Relaxed structures: SnSiO4

In SnSiO4, every Sn atom was replaced by Ge or Zr. Each began in the structure of SnSiO4, and the atoms and the lattice relaxed within its symmetry.

ZrSiO4 (P63mc), relaxed in PBE (VASP):
{"group": "P6_3mc", "cell": {"a": 5.869, "c": 9.56}, "sites": [["O", "2b", "1/3", "2/3", 0.2666], ["O", "6c", 0.03, 0.515, 0.4946], ["Si", "2b", "1/3", "2/3", 0.4376], ["Zr", "2b", "1/3", "2/3", 0.062]]}

GeSiO4 (P63), held on the lattice of SnSiO4, relaxed in PBE (VASP):
{"group": "P6_3", "cell": {"a": 5.391, "c": 9.447}, "sites": [["Ge", "2b", "1/3", "2/3", 0.0673], ["O", "2b", "1/3", "2/3", 0.2574], ["O", "6c", 0.0109, 0.5618, 0.497], ["Si", "2b", "1/3", "2/3", 0.4342]]}
